Nb6Mo5Rh (Immm)

The starting structure is a calculated one from the Alexandria database (agm006113118).

We optimised the atoms and lattice with plane-wave r2SCAN in our DFT code, keeping the symmetry. We then ran the hybrid HSE06 (our DFT code) on the result. For comparison we relaxed it with PBEsol (our DFT code) and the machine-learned potential PET-OMat-S.

Computing times, on virtual CPUs of a shared AMD EPYC server
Method | k-points | One run
r2SCAN (our DFT code) | 8×8×8 | 2.2 min on 2 CPUs
r2SCAN (VASP) | 8×8×8 | not given
PBEsol (our DFT code) | 8×8×8 | 96 s on 1 CPU
OFR2 (VASP) | 8×8×8 | not given
r2SCAN (our DFT code, second run) | 8×8×8 | 95 s on 1 CPU
HSE06 (our DFT code) | 8×8×8 | 76 s on 16 CPUs
HSE12 (our DFT code) | 8×8×8 | 82 s on 16 CPUs
PET-OMat-S | n/a | under 1 s on 1 CPU
One run is the wall time to compute the 12-atom cell from scratch, at fixed geometry with those k-points, plus any analysis of its bands, orbitals and charges, which differs between methods.

HSE06 tends to make a metal's bands too wide and its moments too large, so a GGA is often nearer to measurement. The density of states is a broadened average over interpolated bands, and can be 20% or more from the value at the Fermi level itself.

The crystal is orthorhombic (Immm). Its primitive cell in POSCAR format:
Nb6Mo5Rh
1.0
-4.5373 0 0
0 6.412 0
2.2687 -3.206 -6.8219
Nb Mo Rh
6 5 1
Direct
0 0.2464 0
0 0.7536 0
0.6676 0.9193 0.3352
0.3324 0.0807 0.6648
0.6676 0.4159 0.3352
0.3324 0.5841 0.6648
0.5 0 0
0.8332 0.8332 0.6665
0.1668 0.1668 0.3335
0.1641 0.6641 0.3283
0.8359 0.3359 0.6717
0.5 0.5 0

Property | r2SCAN | HSE06 | PBEsol | PET-OMat-S
Formation energy (eV/atom) | −0.206 | n/a | −0.188 | −0.158
Volume per atom (Å³) | 16.54 | n/a | 16.17 | 16.82
Bulk modulus (GPa) | n/a | n/a | 234 | 213
Density of states within 0.4 eV of E_F (states/eV per atom) | 0.56 | 0.47 | 0.59 | n/a
Shear modulus (GPa) | n/a | n/a | 97 | 74
Debye temperature from elasticity (K) | n/a | n/a | 415 | 367
Highest phonon at Γ (cm⁻¹) | n/a | n/a | 255 | 244

It has no band gap in r2SCAN, and the states at the Fermi level are mainly Mo d and Nb d. It has none in HSE06 or HSE12 either.

At 0 K, PBEsol finds no imaginary vibration at the zone centre.